Trigonal Na2CdSTe from first principles

The starting structure is a calculated one, made by putting other elements into a structure from the Materials Project or the Crystallography Open Database and relaxing it with the learned potential PET-OMat.

HSE06: hybrid DFT (our DFT code), gave the structure
r2SCAN: meta-GGA DFT (our DFT code), relaxed for itself
r2SCAN+SOC: meta-GGA DFT (our DFT code), at the HSE06 geometry
PET-OMat-S: machine-learned potential, relaxed for itself

Computing times, on virtual CPUs of a shared AMD EPYC server
Method | k-points | One run
HSE06 (our DFT code) | 7×7×4 | 1.7 min on 2 CPUs
HSE06 (VASP) | 4×4×2 | not given
r2SCAN (our DFT code) | 7×7×4 | 43 s on 1 CPU
MS-PBEl (VASP) | 7×7×4 | not given
r2SCAN+SOC (our DFT code) | 7×7×4 | 70 s on 1 CPU
N12-SX (VASP) | 4×4×2 | not given
PET-OMat-S | n/a | under 1 s on 1 CPU
One run is the wall time to compute the 5-atom cell from scratch, at fixed geometry with those k-points, plus any analysis of its bands, orbitals and charges, which differs between methods. Semilocal runs correct the energies, forces and stresses of HSE06 (VASP) for a coarse k-mesh, and a single run's time leaves them out.

The formation energy's elemental references include the S8 molecule.

The crystal is trigonal (P3m1). Its primitive cell in POSCAR format:
Na2CdSTe
1.0
4.6004 0 0
-2.3002 3.984 0
0 0 7.2495
Na S Cd Te
2 1 1 1
Direct
0 0 0.0027
0.3333 0.6667 0.2711
0.6667 0.3333 0.0706
0.6667 0.3333 0.7201
0 0 0.5624

Property | Method and value
Band gap (eV) | HSE06 gives 2.19, r2SCAN gives 1.91, r2SCAN+SOC gives 1.66
Formation energy (eV/atom) | HSE06 gives −0.959, r2SCAN gives −1.021, PET-OMat-S gives −0.849
Volume per atom (Å³) | HSE06 gives 26.57, r2SCAN gives 26.37, PET-OMat-S gives 27.16
Bulk modulus (GPa) | PET-OMat-S gives 25
Harmonic-mean electron mass (m_e) | r2SCAN gives 0.162, r2SCAN+SOC gives 0.159
Harmonic-mean hole mass (m_e) | r2SCAN gives 0.39, r2SCAN+SOC gives 0.32
Shear modulus (GPa) | PET-OMat-S gives 12

In HSE06 the gap is direct; the valence edge is mainly Te p; the conduction edge is mainly Te s and Cd s.

At 0 K, PBEsol in our DFT code finds no imaginary vibration at the zone centre.